Relaxed structures: K2TeCl4

In K2TeCl4, every Te atom was replaced by S or Se. Each began in the structure of K2TeCl4, and the atoms and the lattice relaxed within its symmetry.

K2TeCl4 (I4/mmm), relaxed in HSE06 (our DFT code):
{"group": "I4/mmm", "cell": {"a": 7.417, "c": 8.333}, "sites": [["Cl", "8h", 0.2473, 0.2473, 0], ["K", "4d", 0, 0.5, 0.25], ["Te", "2a", 0, 0, 0]]}

K2TeCl4 (I4/mmm), relaxed in WC (GPAW):
{"group": "I4/mmm", "cell": {"a": 7.248, "c": 8.121}, "sites": [["Cl", "8h", 0.2474, 0.2474, 0.5], ["K", "4d", 0, 0.5, 0.25], ["Te", "2a", 0, 0, 0]]}

K2TeCl4 (I4/mmm), relaxed in vdW-DF2 (VASP):
{"group": "I4/mmm", "cell": {"a": 7.444, "c": 8.071}, "sites": [["Cl", "8h", 0.2447, 0.2447, 0.5], ["K", "4d", 0, 0.5, 0.25], ["Te", "2a", 0, 0, 0]]}

K2TeCl4 (I4/mmm), relaxed in LAK (VASP):
{"group": "I4/mmm", "cell": {"a": 7.295, "c": 7.962}, "sites": [["Cl", "8h", 0.2458, 0.2458, 0.5], ["K", "4d", 0, 0.5, 0.25], ["Te", "2a", 0, 0, 0]]}

K2TeCl4 (I4/mmm), relaxed in PBE0 (our DFT code):
{"group": "I4/mmm", "cell": {"a": 7.415, "c": 8.325}, "sites": [["Cl", "8h", 0.2474, 0.2474, 0], ["K", "4d", 0, 0.5, 0.25], ["Te", "2a", 0, 0, 0]]}

K2SCl4 (I4/mmm), relaxed in PBEsol (our DFT code):
{"group": "I4/mmm", "cell": {"a": 6.977, "c": 8.26}, "sites": [["Cl", "8h", 0.2375, 0.2375, 0], ["K", "4d", 0, 0.5, 0.25], ["S", "2a", 0, 0, 0]]}

K2SCl4 (I4/mmm), relaxed in r2SCAN (our DFT code):
{"group": "I4/mmm", "cell": {"a": 7.046, "c": 8.269}, "sites": [["Cl", "8h", 0.2373, 0.2373, 0], ["K", "4d", 0, 0.5, 0.25], ["S", "2a", 0, 0, 0]]}

K2SCl4 (I4/mmm), relaxed in WC (GPAW):
{"group": "I4/mmm", "cell": {"a": 6.968, "c": 8.254}, "sites": [["Cl", "8h", 0.2381, 0.2381, 0], ["K", "4d", 0, 0.5, 0.25], ["S", "2a", 0, 0, 0]]}

K2SCl4 (I4/mmm), relaxed in vdW-DF2 (VASP):
{"group": "I4/mmm", "cell": {"a": 7.143, "c": 8.222}, "sites": [["Cl", "8h", 0.2428, 0.2428, 0], ["K", "4d", 0, 0.5, 0.25], ["S", "2a", 0, 0, 0]]}

K2SCl4 (I4/mmm), relaxed in LAK (VASP):
{"group": "I4/mmm", "cell": {"a": 6.983, "c": 8.129}, "sites": [["Cl", "8h", 0.2398, 0.2398, 0], ["K", "4d", 0, 0.5, 0.25], ["S", "2a", 0, 0, 0]]}

K2SCl4 (I4/mmm), relaxed in PBE0 (our DFT code):
{"group": "I4/mmm", "cell": {"a": 7.124, "c": 8.398}, "sites": [["Cl", "8h", 0.2323, 0.2323, 0], ["K", "4d", 0, 0.5, 0.25], ["S", "2a", 0, 0, 0]]}

K2SeCl4 (I4/mmm), relaxed in PBEsol (our DFT code):
{"group": "I4/mmm", "cell": {"a": 7.084, "c": 8.202}, "sites": [["Cl", "8h", 0.2438, 0.2438, 0], ["K", "4d", 0, 0.5, 0.25], ["Se", "2a", 0, 0, 0]]}

K2SeCl4 (I4/mmm), relaxed in r2SCAN (our DFT code):
{"group": "I4/mmm", "cell": {"a": 7.152, "c": 8.208}, "sites": [["Cl", "8h", 0.2431, 0.2431, 0], ["K", "4d", 0, 0.5, 0.25], ["Se", "2a", 0, 0, 0]]}

K2SeCl4 (I4/mmm), relaxed in WC (GPAW):
{"group": "I4/mmm", "cell": {"a": 7.075, "c": 8.197}, "sites": [["Cl", "8h", 0.2442, 0.2442, 0], ["K", "4d", 0, 0.5, 0.25], ["Se", "2a", 0, 0, 0]]}

K2SeCl4 (I4/mmm), relaxed in vdW-DF2 (VASP):
{"group": "I4/mmm", "cell": {"a": 7.257, "c": 8.151}, "sites": [["Cl", "8h", 0.2481, 0.2481, 0], ["K", "4d", 0, 0.5, 0.25], ["Se", "2a", 0, 0, 0]]}

K2SeCl4 (I4/mmm), relaxed in LAK (VASP):
{"group": "I4/mmm", "cell": {"a": 7.105, "c": 8.05}, "sites": [["Cl", "8h", 0.246, 0.246, 0], ["K", "4d", 0, 0.5, 0.25], ["Se", "2a", 0, 0, 0]]}

K2SeCl4 (I4/mmm), relaxed in PBE0 (our DFT code):
{"group": "I4/mmm", "cell": {"a": 7.234, "c": 8.361}, "sites": [["Cl", "8h", 0.2386, 0.2386, 0], ["K", "4d", 0, 0.5, 0.25], ["Se", "2a", 0, 0, 0]]}

K2SeCl4 (I4/mmm), held on the lattice of K2TeCl4, relaxed in HSE06 (our DFT code):
{"group": "I4/mmm", "cell": {"a": 7.418, "c": 8.335}, "sites": [["Cl", "8h", 0.2333, 0.2333, 0], ["K", "4d", 0, 0.5, 0.25], ["Se", "2a", 0, 0, 0]]}

K2SeCl4 (I4/mmm), held on the lattice of K2TeCl4, relaxed in PBEsol (our DFT code):
{"group": "I4/mmm", "cell": {"a": 7.261, "c": 8.127}, "sites": [["Cl", "8h", 0.2383, 0.2383, 0], ["K", "4d", 0, 0.5, 0.25], ["Se", "2a", 0, 0, 0]]}

K2SeCl4 (I4/mmm), held on the lattice of K2TeCl4, relaxed in r2SCAN (our DFT code):
{"group": "I4/mmm", "cell": {"a": 7.335, "c": 8.133}, "sites": [["Cl", "8h", 0.2377, 0.2377, 0], ["K", "4d", 0, 0.5, 0.25], ["Se", "2a", 0, 0, 0]]}

K2SeCl4 (I4/mmm), held on the lattice of K2TeCl4, relaxed in WC (GPAW):
{"group": "I4/mmm", "cell": {"a": 7.248, "c": 8.121}, "sites": [["Cl", "8h", 0.2389, 0.2389, 0], ["K", "4d", 0, 0.5, 0.25], ["Se", "2a", 0, 0, 0]]}

K2SeCl4 (I4/mmm), held on the lattice of K2TeCl4, relaxed in vdW-DF2 (VASP):
{"group": "I4/mmm", "cell": {"a": 7.444, "c": 8.071}, "sites": [["Cl", "8h", 0.2427, 0.2427, 0], ["K", "4d", 0, 0.5, 0.25], ["Se", "2a", 0, 0, 0]]}

K2SeCl4 (I4/mmm), held on the lattice of K2TeCl4, relaxed in LAK (VASP):
{"group": "I4/mmm", "cell": {"a": 7.296, "c": 7.963}, "sites": [["Cl", "8h", 0.2404, 0.2404, 0], ["K", "4d", 0, 0.5, 0.25], ["Se", "2a", 0, 0, 0]]}

K2SeCl4 (I4/mmm), held on the lattice of K2TeCl4, relaxed in PBE0 (our DFT code):
{"group": "I4/mmm", "cell": {"a": 7.416, "c": 8.326}, "sites": [["Cl", "8h", 0.2333, 0.2333, 0], ["K", "4d", 0, 0.5, 0.25], ["Se", "2a", 0, 0, 0]]}
